Relaxed structures: WMo3Se8

In WMo3Se8, one Mo atom in 6 (site 2 of 3) was replaced by Fe or Bi. All runs used one cell of 24 atoms, in which the atoms and the lattice relaxed.

Fe substituting for Mo (site 2 of 3) in WMo3Se8 (Pmm2), 1 in 6, spin-polarized, relaxed in PBE+D3(BJ) (VASP):
{"group": "Amm2", "cell": {"a": 12.674, "b": 6.575, "c": 11.36}, "sites": [["Fe", "2b", 0.5, 0, 0.5849], ["Mo", "2a", 0, 0, 0.4165], ["Mo", "2a", 0, 0, 0.9166], ["Mo", "2b", 0.5, 0, 0.0814], ["Mo", "4d", 0, 0.2499, 0.1666], ["Se", "4c", 0.1319, 0, "7/12"], ["Se", "4c", 0.1322, 0, 0.0835], ["Se", "4c", 0.3662, 0, 0.9167], ["Se", "4c", 0.3722, 0, 0.4213], ["Se", "8f", 0.1322, 0.2498, 0.3332], ["Se", "8f", 0.3718, 0.2438, 0.6644], ["W", "4e", 0.5, 0.2463, 0.8337]]}

Bi substituting for Mo (site 2 of 3) in WMo3Se8 (Pmm2), 1 in 6, relaxed in PBE+D3(BJ) (VASP):
{"group": "Amm2", "cell": {"a": 12.595, "b": 6.741, "c": 11.736}, "sites": [["Bi", "2b", 0.5, 0, 0.4159], ["Mo", "2a", 0, 0, 0.0836], ["Mo", "2a", 0, 0, 0.5836], ["Mo", "2b", 0.5, 0, 0.911], ["Mo", "4d", 0, 0.2498, 0.8335], ["Se", "4c", 0.1302, 0, 0.9172], ["Se", "4c", 0.1303, 0, 0.417], ["Se", "4c", 0.3604, 0, 0.5969], ["Se", "4c", 0.374, 0, 0.0837], ["Se", "8f", 0.1302, 0.2499, 0.167], ["Se", "8f", 0.3597, 0.2267, 0.8254], ["W", "4e", 0.5, 0.2399, 0.6701]]}
